Relaxed structures: Al3BP3As

In Al3BP3As, one As atom in 4 was replaced by C, Se or Sb. All runs used one cell of 32 atoms, in which the atoms and the lattice relaxed.

Al3BP3As (Pmm2), relaxed in r2SCAN+D3(BJ):
{"group": "Pmm2", "cell": {"a": 3.69, "b": 7.49, "c": 5.323}, "sites": [["Al", "1a", 0, 0, 0.0107], ["Al", "2h", 0.5, 0.2752, 0.4981], ["As", "1c", 0.5, 0, 0.7262], ["B", "1b", 0, 0.5, 0.0073], ["P", "1d", 0.5, 0.5, 0.8041], ["P", "2g", 0, 0.2823, 0.2278]]}

C substituting for As in Al3BP3As (Pmm2), 1 in 4, relaxed in r2SCAN:
{"group": "Fmm2", "cell": {"a": 14.612, "b": 14.824, "c": 10.576}, "sites": [["Al", "8c", 0, 0.1144, 0.3562], ["Al", "8c", 0, 0.1395, 0.8764], ["Al", "8d", 0.1048, 0, 0.1435], ["Al", "8d", 0.1277, 0, 0.6161], ["Al", "16e", 0.2485, 0.1365, 0.8786], ["As", "4a", 0, 0, 0.7604], ["As", "8d", 0.2463, 0, 0.2603], ["B", "16e", 0.122, 0.2496, 0.6194], ["C", "4a", 0, 0, 0.2601], ["P", "8b", 0.25, 0.25, 0.2221], ["P", "8c", 0, 0.2455, 0.2244], ["P", "16e", 0.1214, 0.1399, 0.5059], ["P", "16e", 0.1232, 0.1375, 0.0165]]}

C substituting for As in Al3BP3As (Pmm2), 1 in 4, relaxed in PBEsol:
{"group": "Fmm2", "cell": {"a": 14.514, "b": 14.773, "c": 10.578}, "sites": [["Al", "8c", 0, 0.1149, 0.356], ["Al", "8c", 0, 0.1403, 0.8764], ["Al", "8d", 0.1047, 0, 0.1433], ["Al", "8d", 0.1276, 0, 0.6141], ["Al", "16e", 0.2483, 0.1376, 0.8785], ["As", "4a", 0, 0, 0.7608], ["As", "8d", 0.2467, 0, 0.2609], ["B", "16e", 0.1222, 0.2495, 0.6202], ["C", "4a", 0, 0, 0.2613], ["P", "8b", 0.25, 0.25, 0.22], ["P", "8c", 0, 0.2454, 0.2231], ["P", "16e", 0.1211, 0.1411, 0.5061], ["P", "16e", 0.1232, 0.1378, 0.0177]]}

C substituting for As in Al3BP3As (Pmm2), 1 in 4, relaxed in r2SCAN+D3(BJ):
{"group": "Fmm2", "cell": {"a": 14.535, "b": 14.768, "c": 10.533}, "sites": [["Al", "8c", 0, 0.1144, 0.3562], ["Al", "8c", 0, 0.1395, 0.8763], ["Al", "8d", 0.1048, 0, 0.1432], ["Al", "8d", 0.1277, 0, 0.6155], ["Al", "16e", 0.2485, 0.1366, 0.8784], ["As", "4a", 0, 0, 0.7604], ["As", "8d", 0.2464, 0, 0.2604], ["B", "16e", 0.1221, 0.2496, 0.6197], ["C", "4a", 0, 0, 0.2603], ["P", "8b", 0.25, 0.25, 0.2219], ["P", "8c", 0, 0.2455, 0.2245], ["P", "16e", 0.1214, 0.1401, 0.506], ["P", "16e", 0.1232, 0.1374, 0.0167]]}

Se substituting for As in Al3BP3As (Pmm2), 1 in 4, spin-polarized, relaxed in r2SCAN:
{"group": "Fmm2", "cell": {"a": 14.868, "b": 15.038, "c": 10.635}, "sites": [["Al", "8c", 0, 0.1378, 0.8755], ["Al", "8c", 0, 0.1419, 0.38], ["Al", "8d", 0.1265, 0, 0.62], ["Al", "8d", 0.1297, 0, 0.1132], ["Al", "16e", 0.2497, 0.1385, 0.8767], ["As", "4a", 0, 0, 0.7608], ["As", "8d", 0.2485, 0, 0.2642], ["B", "16e", 0.1244, 0.25, 0.1221], ["P", "8b", 0.25, 0.25, 0.2219], ["P", "8c", 0, 0.2493, 0.2213], ["P", "16e", 0.1243, 0.1417, 0.0112], ["P", "16e", 0.1256, 0.1409, 0.5117], ["Se", "4a", 0, 0, 0.2603]]}

Se substituting for As in Al3BP3As (Pmm2), 1 in 4, spin-polarized, relaxed in PBEsol:
{"group": "Fmm2", "cell": {"a": 14.762, "b": 14.987, "c": 10.638}, "sites": [["Al", "8c", 0, 0.1387, 0.8753], ["Al", "8c", 0, 0.1425, 0.3798], ["Al", "8d", 0.127, 0, 0.6192], ["Al", "8d", 0.1297, 0, 0.1121], ["Al", "16e", 0.2497, 0.1397, 0.8766], ["As", "4a", 0, 0, 0.7615], ["As", "8d", 0.2482, 0, 0.2658], ["B", "16e", 0.1244, 0.25, 0.6225], ["P", "8b", 0.25, 0.25, 0.2199], ["P", "8c", 0, 0.2492, 0.2196], ["P", "16e", 0.1242, 0.1427, 0.0119], ["P", "16e", 0.1258, 0.1417, 0.5125], ["Se", "4a", 0, 0, 0.2609]]}

Se substituting for As in Al3BP3As (Pmm2), 1 in 4, spin-polarized, relaxed in r2SCAN+D3(BJ):
{"group": "Fmm2", "cell": {"a": 14.791, "b": 14.973, "c": 10.596}, "sites": [["Al", "8c", 0, 0.1378, 0.8754], ["Al", "8c", 0, 0.1418, 0.3798], ["Al", "8d", 0.1267, 0, 0.6197], ["Al", "8d", 0.1298, 0, 0.1129], ["Al", "16e", 0.2497, 0.1386, 0.8767], ["As", "4a", 0, 0, 0.7608], ["As", "8d", 0.2484, 0, 0.2645], ["B", "16e", 0.1243, 0.25, 0.6224], ["P", "8b", 0.25, 0.25, 0.2218], ["P", "8c", 0, 0.2493, 0.2212], ["P", "16e", 0.1242, 0.1418, 0.0113], ["P", "16e", 0.1256, 0.1409, 0.5118], ["Se", "4a", 0, 0, 0.2602]]}

Sb substituting for As in Al3BP3As (Pmm2), 1 in 4, relaxed in r2SCAN:
{"group": "Fmm2", "cell": {"a": 14.925, "b": 15.139, "c": 10.728}, "sites": [["Al", "8c", 0, 0.1369, 0.8764], ["Al", "8c", 0, 0.1455, 0.3825], ["Al", "8d", 0.1233, 0, 0.6207], ["Al", "8d", 0.1321, 0, 0.1121], ["Al", "16e", 0.2493, 0.1378, 0.375], ["As", "4a", 0, 0, 0.7633], ["As", "8d", 0.2478, 0, 0.7615], ["B", "16e", 0.1267, 0.2499, 0.1216], ["P", "8b", 0.25, 0.25, 0.2234], ["P", "8c", 0, 0.248, 0.723], ["P", "16e", 0.1258, 0.1419, 0.5128], ["P", "16e", 0.1262, 0.1424, 0.0092], ["Sb", "4a", 0, 0, 0.2629]]}

Sb substituting for As in Al3BP3As (Pmm2), 1 in 4, relaxed in PBEsol:
{"group": "Fmm2", "cell": {"a": 14.826, "b": 15.096, "c": 10.715}, "sites": [["Al", "8c", 0, 0.1379, 0.8762], ["Al", "8c", 0, 0.1466, 0.3822], ["Al", "8d", 0.1231, 0, 0.6196], ["Al", "8d", 0.1321, 0, 0.1107], ["Al", "16e", 0.2492, 0.1387, 0.3749], ["As", "4a", 0, 0, 0.7647], ["As", "8d", 0.2478, 0, 0.7623], ["B", "16e", 0.1265, 0.2499, 0.1224], ["P", "8b", 0.25, 0.25, 0.2217], ["P", "8c", 0, 0.2479, 0.7209], ["P", "16e", 0.1258, 0.1427, 0.5136], ["P", "16e", 0.1262, 0.1434, 0.01], ["Sb", "4a", 0, 0, 0.2638]]}

Sb substituting for As in Al3BP3As (Pmm2), 1 in 4, relaxed in r2SCAN+D3(BJ):
{"group": "Fmm2", "cell": {"a": 14.846, "b": 15.076, "c": 10.688}, "sites": [["Al", "8c", 0, 0.1369, 0.8763], ["Al", "8c", 0, 0.1456, 0.3825], ["Al", "8d", 0.1233, 0, 0.6203], ["Al", "8d", 0.1321, 0, 0.1115], ["Al", "16e", 0.2492, 0.1378, 0.375], ["As", "4a", 0, 0, 0.7634], ["As", "8d", 0.2478, 0, 0.7616], ["B", "16e", 0.1266, 0.2499, 0.122], ["P", "8b", 0.25, 0.25, 0.2233], ["P", "8c", 0, 0.248, 0.7228], ["P", "16e", 0.1258, 0.1419, 0.513], ["P", "16e", 0.1262, 0.1424, 0.0093], ["Sb", "4a", 0, 0, 0.2628]]}
